Relaxed structures: Zr4PtGa3

One point defect at a time was put into Zr4PtGa3: Ga vacancy (site 2 of 3); Ga-on-Pt antisite; Ga interstitial. The perfect cell has 32 atoms. Its lattice was held, and the atoms relaxed.

Zr4PtGa3 (Pmm2), relaxed in PBEsol:
{"group": "Pmm2", "cell": {"a": 3.801, "b": 3.883, "c": 10.217}, "sites": [["Ga", "1b", 0, 0.5, 0.5601], ["Ga", "1c", 0.5, 0, 0.2234], ["Ga", "1d", 0.5, 0.5, 0.0638], ["Pt", "1a", 0, 0, 0.7337], ["Zr", "1a", 0, 0, 0.9997], ["Zr", "1b", 0, 0.5, 0.2899], ["Zr", "1c", 0.5, 0, 0.4972], ["Zr", "1d", 0.5, 0.5, 0.7817]]}

A neutral Ga vacancy (site 2 of 3) in Zr4PtGa3 (Pmm2), 32-atom cell, relaxed in PBEsol:
{"group": "Fmm2", "cell": {"a": 7.766, "b": 15.204, "c": 20.434}, "sites": [["Ga", "4a", 0, 0, 0.5144], ["Ga", "8b", 0.25, 0.25, 0.0937], ["Ga", "8c", 0, 0.2499, 0.0135], ["Ga", "8d", 0.2483, 0, 0.092], ["Ga", "16e", 0.2489, 0.1251, 0.345], ["Pt", "8c", 0, 0.1246, 0.7585], ["Pt", "8c", 0, 0.1256, 0.2576], ["Zr", "4a", 0, 0, 0.3781], ["Zr", "4a", 0, 0, 0.8755], ["Zr", "8b", 0.25, 0.25, 0.2339], ["Zr", "8c", 0, 0.1219, 0.1231], ["Zr", "8c", 0, 0.1238, 0.6259], ["Zr", "8c", 0, 0.2497, 0.877], ["Zr", "8d", 0.2477, 0, 0.2335], ["Zr", "16e", 0.2485, 0.1224, 0.9806]]}

A neutral Ga vacancy (site 2 of 3) in Zr4PtGa3 (Pmm2), 32-atom cell, relaxed in r2SCAN:
{"group": "Fmm2", "cell": {"a": 7.763, "b": 15.465, "c": 20.608}, "sites": [["Ga", "4a", 0, 0, 0.4853], ["Ga", "8b", 0.25, 0.25, 0.406], ["Ga", "8c", 0, 0.2482, 0.9859], ["Ga", "8d", 0.2482, 0, 0.9081], ["Ga", "16e", 0.2491, 0.125, 0.6551], ["Pt", "8c", 0, 0.1253, 0.7434], ["Pt", "8c", 0, 0.1254, 0.2424], ["Zr", "4a", 0, 0, 0.1246], ["Zr", "4a", 0, 0, 0.6217], ["Zr", "8b", 0.25, 0.25, 0.2654], ["Zr", "8c", 0, 0.1215, 0.8775], ["Zr", "8c", 0, 0.1237, 0.375], ["Zr", "8c", 0, 0.2499, 0.1225], ["Zr", "8d", 0.2494, 0, 0.7657], ["Zr", "16e", 0.248, 0.1232, 0.5191]]}

A neutral Ga-on-Pt antisite in Zr4PtGa3 (Pmm2), 32-atom cell, relaxed in PBEsol:
{"group": "Fmm2", "cell": {"a": 7.766, "b": 15.204, "c": 20.434}, "sites": [["Ga", "4a", 0, 0, 0.6352], ["Ga", "8b", 0.25, 0.25, 0.2205], ["Ga", "8c", 0, 0.125, 0.8883], ["Ga", "8c", 0, 0.1252, 0.3881], ["Ga", "8d", 0.2467, 0, 0.7186], ["Ga", "16e", 0.2497, 0.1248, 0.9682], ["Pt", "4a", 0, 0, 0.1344], ["Pt", "8c", 0, 0.2462, 0.6345], ["Zr", "4a", 0, 0, 0.0016], ["Zr", "4a", 0, 0, 0.4971], ["Zr", "8b", 0.25, 0.25, 0.3551], ["Zr", "8c", 0, 0.1236, 0.2513], ["Zr", "8c", 0, 0.1262, 0.7511], ["Zr", "8c", 0, 0.2495, 0.501], ["Zr", "8d", 0.2487, 0, 0.3555], ["Zr", "16e", 0.2427, 0.1277, 0.1078]]}

A neutral Ga-on-Pt antisite in Zr4PtGa3 (Pmm2), 32-atom cell, relaxed in r2SCAN:
{"group": "Fmm2", "cell": {"a": 7.763, "b": 15.465, "c": 20.608}, "sites": [["Ga", "4a", 0, 0, 0.3645], ["Ga", "8b", 0.25, 0.25, 0.2796], ["Ga", "8c", 0, 0.125, 0.1114], ["Ga", "8c", 0, 0.125, 0.6116], ["Ga", "8d", 0.2478, 0, 0.2814], ["Ga", "16e", 0.2497, 0.1248, 0.0318], ["Pt", "4a", 0, 0, 0.8666], ["Pt", "8c", 0, 0.2463, 0.3667], ["Zr", "4a", 0, 0, 0.5035], ["Zr", "4a", 0, 0, 0.9992], ["Zr", "8b", 0.25, 0.25, 0.1445], ["Zr", "8c", 0, 0.1238, 0.7484], ["Zr", "8c", 0, 0.1261, 0.2491], ["Zr", "8c", 0, 0.2494, 0.4999], ["Zr", "8d", 0.249, 0, 0.6439], ["Zr", "16e", 0.2419, 0.1276, 0.8913]]}

A neutral Ga interstitial in Zr4PtGa3 (Pmm2), 32-atom cell, relaxed in PBEsol:
33
Lattice="0 -7.7657 0 7.6022 -3.8829 0 0 3.8829 10.2168" pbc="T T T"
Zr 3.856 -3.883 0.089
Zr 0.06 0 0.088
Zr 3.779 -7.766 0.164
Zr 0.141 -3.883 0.166
Ga 5.76 -9.727 0.652
Ga 5.76 -5.805 0.652
Ga 1.959 -5.825 0.769
Ga 1.959 -1.941 0.769
Ga 5.76 -7.766 2.284
Ga 1.926 -7.766 2.367
Ga 1.991 -3.883 2.368
Ga 5.759 -3.883 2.406
Zr 0.046 -5.801 2.983
Zr 3.871 -5.849 2.982
Zr 0.046 -1.965 2.983
Zr 3.871 -1.917 2.982
Zr 5.758 -7.766 5.031
Zr 1.952 -3.883 5.097
Zr 1.963 0 5.095
Zr 5.759 -3.883 5.272
Ga 3.868 -5.825 5.737
Ga 0.047 -1.942 5.739
Ga 3.868 -1.94 5.737
Ga 0.047 1.942 5.739
Pt 0.315 -3.883 7.43
Pt 3.653 -3.883 7.413
Pt 0.275 0 7.416
Pt 3.59 0 7.43
Zr 5.754 -6.29 7.971
Zr 5.754 -1.476 7.971
Zr 1.959 -1.947 8.232
Zr 1.959 1.947 8.232
Ga 5.765 -3.883 8.68

A neutral Ga interstitial in Zr4PtGa3 (Pmm2), 32-atom cell, relaxed in r2SCAN:
33
Lattice="0 -7.7632 0 7.7325 -3.8816 0 0 3.8816 10.3039" pbc="T T T"
Zr 3.92 -3.882 0.09
Zr 0.055 0 0.083
Zr 3.84 -7.763 0.195
Zr 0.171 -3.882 0.214
Ga 5.86 -9.727 0.654
Ga 1.997 -5.828 0.748
Ga 5.86 -5.8 0.654
Ga 1.997 -1.935 0.748
Ga 5.862 -7.763 2.309
Ga 1.959 -7.763 2.38
Ga 2.029 -3.882 2.387
Ga 5.856 -3.882 2.409
Zr 0.045 -5.803 3.004
Zr 3.94 -5.848 3.001
Zr 0.045 -1.961 3.004
Zr 3.94 -1.915 3.001
Zr 5.851 -7.763 5.081
Zr 1.992 0 5.145
Zr 1.984 -3.882 5.153
Zr 5.86 -3.882 5.276
Ga 3.916 -5.816 5.783
Ga 0.058 -1.934 5.798
Ga 3.916 -1.947 5.783
Ga 0.058 1.934 5.798
Pt 0.224 -3.882 7.541
Pt 3.839 -3.882 7.519
Pt 0.24 0 7.539
Pt 3.673 0 7.541
Zr 5.82 -6.243 7.999
Zr 5.82 -1.52 7.999
Zr 1.997 -1.984 8.188
Zr 1.997 1.984 8.188
Ga 5.9 -3.882 8.895
